Relaxed structures: BiInSe3

In BiInSe3, every In atom was replaced by Al, Ga or Tl. Each began in the structure of BiInSe3, and the atoms and the lattice relaxed within its symmetry.

BiInSe3 (R3m), relaxed in r2SCAN+D3(BJ) (our DFT code):
{"group": "R3m", "cell": {"a": 4.046, "c": 28.751}, "sites": [["Bi", "3a", 0, 0, 0.0022], ["In", "3a", 0, 0, 0.2043], ["Se", "3a", 0, 0, 0.3906], ["Se", "3a", 0, 0, 0.5989], ["Se", "3a", 0, 0, 0.8256]]}

BiInSe3 (R3m), relaxed in r2SCAN+rVV10 (VASP):
{"group": "R3m", "cell": {"a": 4.052, "c": 28.757}, "sites": [["Bi", "3a", 0, 0, 0.0021], ["In", "3a", 0, 0, 0.2042], ["Se", "3a", 0, 0, 0.3907], ["Se", "3a", 0, 0, 0.599], ["Se", "3a", 0, 0, 0.8255]]}

BiInSe3 (R3m), relaxed in HSE06+D3(BJ) (our DFT code):
{"group": "R3m", "cell": {"a": 4.0, "c": 27.776}, "sites": [["Bi", "3a", 0, 0, 0.0035], ["In", "3a", 0, 0, 0.203], ["Se", "3a", 0, 0, 0.3935], ["Se", "3a", 0, 0, 0.5988], ["Se", "3a", 0, 0, 0.8228]]}

BiInSe3 (R3m), relaxed in vdW-DF2 (SIESTA):
{"group": "R3m", "cell": {"a": 4.291, "c": 29.604}, "sites": [["Bi", "3a", 0, 0, 0.0034], ["In", "3a", 0, 0, 0.2026], ["Se", "3a", 0, 0, 0.3917], ["Se", "3a", 0, 0, 0.6], ["Se", "3a", 0, 0, 0.8239]]}

BiAlSe3 (R3m), relaxed in rVV10 (our DFT code):
{"group": "R3m", "cell": {"a": 3.948, "c": 28.751}, "sites": [["Al", "3a", 0, 0, 0.2036], ["Bi", "3a", 0, 0, 0.0023], ["Se", "3a", 0, 0, 0.3946], ["Se", "3a", 0, 0, 0.5927], ["Se", "3a", 0, 0, 0.8283]]}

BiAlSe3 (R3m), relaxed in r2SCAN+rVV10 (VASP):
{"group": "R3m", "cell": {"a": 3.871, "c": 28.898}, "sites": [["Al", "3a", 0, 0, 0.2049], ["Bi", "3a", 0, 0, 0.0008], ["Se", "3a", 0, 0, 0.3921], ["Se", "3a", 0, 0, 0.5932], ["Se", "3a", 0, 0, 0.8307]]}

BiAlSe3 (R3m), relaxed in HSE06+D3(BJ) (our DFT code):
{"group": "R3m", "cell": {"a": 3.816, "c": 27.893}, "sites": [["Al", "3a", 0, 0, 0.7962], ["Bi", "3a", 0, 0, 0.9978], ["Se", "3a", 0, 0, 0.1722], ["Se", "3a", 0, 0, 0.4073], ["Se", "3a", 0, 0, 0.6049]]}

BiGaSe3 (R3m), unstable to distortion according to a learned potential, relaxed in r2SCAN+D3(BJ) (our DFT code) (doubtful):
{"group": "R3m", "cell": {"a": 3.902, "c": 28.672}, "sites": [["Bi", "3a", 0, 0, 0.0007], ["Ga", "3a", 0, 0, 0.2042], ["Se", "3a", 0, 0, 0.3919], ["Se", "3a", 0, 0, 0.5953], ["Se", "3a", 0, 0, 0.8296]]}

BiGaSe3 (R3m), unstable to distortion according to a learned potential, relaxed in rVV10 (our DFT code):
{"group": "R3m", "cell": {"a": 4.014, "c": 28.302}, "sites": [["Bi", "3a", 0, 0, 0.0024], ["Ga", "3a", 0, 0, 0.202], ["Se", "3a", 0, 0, 0.3952], ["Se", "3a", 0, 0, 0.5959], ["Se", "3a", 0, 0, 0.826]]}

BiGaSe3 (R3m), unstable to distortion according to a learned potential, relaxed in r2SCAN+rVV10 (VASP):
{"group": "R3m", "cell": {"a": 3.909, "c": 28.74}, "sites": [["Bi", "3a", 0, 0, 0.0005], ["Ga", "3a", 0, 0, 0.2042], ["Se", "3a", 0, 0, 0.3919], ["Se", "3a", 0, 0, 0.5954], ["Se", "3a", 0, 0, 0.8296]]}

BiGaSe3 (R3m), unstable to distortion according to a learned potential, relaxed in HSE06+D3(BJ) (our DFT code):
{"group": "R3m", "cell": {"a": 3.858, "c": 27.745}, "sites": [["Bi", "3a", 0, 0, 0.9981], ["Ga", "3a", 0, 0, 0.797], ["Se", "3a", 0, 0, 0.173], ["Se", "3a", 0, 0, 0.4051], ["Se", "3a", 0, 0, 0.6052]]}

BiTlSe3 (R3m), unstable to distortion according to a learned potential, relaxed in rVV10 (our DFT code):
{"group": "R3m", "cell": {"a": 4.243, "c": 27.761}, "sites": [["Bi", "3a", 0, 0, 0.995], ["Se", "3a", 0, 0, 0.1827], ["Se", "3a", 0, 0, 0.3968], ["Se", "3a", 0, 0, 0.6044], ["Tl", "3a", 0, 0, 0.7995]]}

BiTlSe3 (R3m), unstable to distortion according to a learned potential, relaxed in r2SCAN+rVV10 (VASP):
{"group": "R3m", "cell": {"a": 4.133, "c": 28.223}, "sites": [["Bi", "3a", 0, 0, 0.003], ["Se", "3a", 0, 0, 0.3918], ["Se", "3a", 0, 0, 0.6025], ["Se", "3a", 0, 0, 0.8217], ["Tl", "3a", 0, 0, 0.2027]]}

BiTlSe3 (R3m), unstable to distortion according to a learned potential, relaxed in HSE06+D3(BJ) (our DFT code):
{"group": "R3m", "cell": {"a": 4.073, "c": 27.297}, "sites": [["Bi", "3a", 0, 0, 0.9958], ["Se", "3a", 0, 0, 0.1805], ["Se", "3a", 0, 0, 0.3981], ["Se", "3a", 0, 0, 0.6055], ["Tl", "3a", 0, 0, 0.7985]]}

BiTlSe3 (R3m), unstable to distortion according to a learned potential, relaxed in vdW-DF2 (SIESTA):
{"group": "R3m", "cell": {"a": 4.42, "c": 28.861}, "sites": [["Bi", "3a", 0, 0, 0.0049], ["Se", "3a", 0, 0, 0.3936], ["Se", "3a", 0, 0, 0.6052], ["Se", "3a", 0, 0, 0.8178], ["Tl", "3a", 0, 0, 0.2002]]}

BiTlSe3 (R3m), held on the lattice of BiInSe3, relaxed in r2SCAN+D3(BJ) (our DFT code):
{"group": "R3m", "cell": {"a": 4.046, "c": 28.741}, "sites": [["Bi", "3a", 0, 0, 0.0029], ["Se", "3a", 0, 0, 0.3918], ["Se", "3a", 0, 0, 0.602], ["Se", "3a", 0, 0, 0.8216], ["Tl", "3a", 0, 0, 0.2033]]}

BiTlSe3 (R3m), held on the lattice of BiInSe3, relaxed in rVV10 (our DFT code):
{"group": "R3m", "cell": {"a": 4.145, "c": 28.434}, "sites": [["Bi", "3a", 0, 0, 0.0047], ["Se", "3a", 0, 0, 0.3955], ["Se", "3a", 0, 0, 0.6026], ["Se", "3a", 0, 0, 0.8175], ["Tl", "3a", 0, 0, 0.2013]]}

BiTlSe3 (R3m), held on the lattice of BiInSe3, relaxed in r2SCAN+rVV10 (VASP):
{"group": "R3m", "cell": {"a": 4.052, "c": 28.756}, "sites": [["Bi", "3a", 0, 0, 0.9972], ["Se", "3a", 0, 0, 0.1785], ["Se", "3a", 0, 0, 0.3979], ["Se", "3a", 0, 0, 0.608], ["Tl", "3a", 0, 0, 0.7968]]}

BiTlSe3 (R3m), held on the lattice of BiInSe3, relaxed in HSE06+D3(BJ) (our DFT code):
{"group": "R3m", "cell": {"a": 4.0, "c": 27.777}, "sites": [["Bi", "3a", 0, 0, 0.0041], ["Se", "3a", 0, 0, 0.3947], ["Se", "3a", 0, 0, 0.6015], ["Se", "3a", 0, 0, 0.8193], ["Tl", "3a", 0, 0, 0.202]]}
